Relaxed structures: Cu2CdSnS4

In Cu2CdSnS4, one S atom in 16 was replaced by N or P. All runs used one cell of 32 atoms, in which the atoms and the lattice relaxed.

N substituting for S in Cu2CdSnS4 (I-42m), 1 in 16, relaxed in r2SCAN:
32
Lattice="5.5156 5.5156 0 -5.5216 5.5216 0.0144 -5.5326 0.017 10.8416" pbc="T T T"
Sn 2.751 2.764 0.008
Cd 0.009 5.507 0.009
S -1.412 1.412 1.518
S -4.097 4.097 1.475
S -1.42 6.936 1.532
S 1.426 4.09 1.571
Cu -2.767 5.502 2.738
Cu 0.014 8.282 2.738
Cu -0.013 2.736 2.779
Cu 2.78 5.528 2.779
S -1.377 4.149 3.969
S -4.194 6.811 3.973
S 1.367 6.892 3.969
S -1.295 9.71 3.973
Sn -0.016 5.532 5.428
Cd -2.754 8.269 5.438
Sn -5.401 5.401 5.6
Cd -2.928 2.928 5.66
N -4.247 4.247 6.819
S -6.864 6.864 6.929
S -1.332 6.847 6.985
S -4.193 9.709 6.957
Cu -5.317 3.033 7.912
Cu -3.033 5.317 7.912
Cu -8.286 5.555 8.159
Cu -5.555 8.286 8.159
S -4.127 1.506 9.276
S -6.912 4.099 9.283
S -1.506 4.127 9.276
S -4.099 6.912 9.283
Cd -0.026 5.542 10.771
Sn -2.756 8.271 10.804

N substituting for S in Cu2CdSnS4 (I-42m), 1 in 16, relaxed in PBE:
32
Lattice="5.5652 5.5652 0 -5.5645 5.5645 0.0157 -5.58 0.0148 10.9676" pbc="T T T"
Sn 2.777 2.788 0.003
S -1.421 1.421 1.546
S -4.138 4.138 1.507
S 1.436 4.129 1.593
S -1.422 6.987 1.556
Cu -0.01 2.76 2.807
Cu -2.787 5.551 2.772
Cu 2.805 5.575 2.807
Cu 0.014 8.353 2.772
S -1.389 4.182 4.006
S -4.222 6.872 4.016
S 1.383 6.954 4.006
S -1.307 9.787 4.016
Sn -0.013 5.578 5.492
Cd -2.769 8.335 5.502
Cd -2.949 2.949 5.711
Sn -5.438 5.438 5.671
N -4.269 4.269 6.914
S -6.923 6.923 7.019
S -4.217 9.782 7.044
S -1.342 6.908 7.069
Cu -5.364 3.056 8.01
Cu -3.056 5.364 8.01
Cu -8.352 5.597 8.253
Cu -5.597 8.352 8.253
S -4.168 1.509 9.378
S -6.963 4.134 9.384
S -1.509 4.168 9.378
S -4.134 6.963 9.384
Cd -0.027 5.593 10.902
Sn -2.78 8.345 10.932
Cd -5.568 5.568 10.973

P substituting for S in Cu2CdSnS4 (I-42m), 1 in 16, relaxed in r2SCAN:
32
Lattice="5.5475 5.5475 0 -5.587 5.587 0 -5.5672 0.0197 10.9526" pbc="T T T"
Sn -2.819 2.819 0.018
Cd -5.587 5.587 0.052
S -1.46 1.46 1.525
S 1.42 4.128 1.501
S -1.463 7.011 1.509
S -4.15 4.15 1.571
Cu -0.014 2.791 2.735
Cu 2.757 5.561 2.735
Cu -2.805 5.604 2.767
Cu -0.056 8.353 2.767
S -1.355 4.232 3.924
S -4.271 6.939 3.944
S 1.315 6.903 3.924
S -1.392 9.818 3.944
Cd -2.829 8.377 5.448
Cd -2.84 2.84 5.492
Sn -5.521 5.521 5.53
Sn -0.014 5.561 5.459
S -6.941 6.941 6.946
S -1.377 6.925 6.986
S -4.263 9.81 6.999
P -4.185 4.185 7.097
Cu -5.56 2.797 8.206
Cu -8.34 5.609 8.188
Cu -2.797 5.56 8.206
Cu -5.609 8.34 8.188
S -4.128 1.414 9.439
S -7.031 4.143 9.414
S -1.414 4.128 9.439
S -4.143 7.031 9.414
Sn -2.794 2.794 10.945
Cd -5.591 5.591 10.928

P substituting for S in Cu2CdSnS4 (I-42m), 1 in 16, relaxed in PBE:
32
Lattice="5.5954 5.5954 0 -5.6334 5.6334 0.0005 -5.6148 0.0195 11.0763" pbc="T T T"
Sn -2.842 2.842 0.017
Cd -5.634 5.634 0.043
S -1.464 1.464 1.548
S 1.426 4.169 1.53
S -1.47 7.065 1.536
S -4.192 4.192 1.592
Cu -0.017 2.813 2.767
Cu -2.83 5.648 2.796
Cu 2.782 5.612 2.767
Cu -0.053 8.426 2.796
S -1.374 4.262 3.963
S -4.3 7.001 3.986
S 1.334 6.969 3.963
S -1.406 9.896 3.986
Sn -0.013 5.608 5.519
Cd -2.853 8.448 5.509
Cd -2.867 2.867 5.56
Sn -5.567 5.567 5.595
S -7.003 7.003 7.032
S -1.394 6.989 7.069
S -4.291 9.887 7.085
P -4.217 4.217 7.186
Cu -5.609 2.818 8.301
Cu -2.818 5.609 8.301
Cu -8.409 5.652 8.28
Cu -5.652 8.409 8.28
S -4.165 1.423 9.535
S -7.081 4.182 9.513
S -1.423 4.165 9.535
S -4.182 7.081 9.513
Sn -2.818 2.818 11.071
Cd -5.638 5.638 11.055
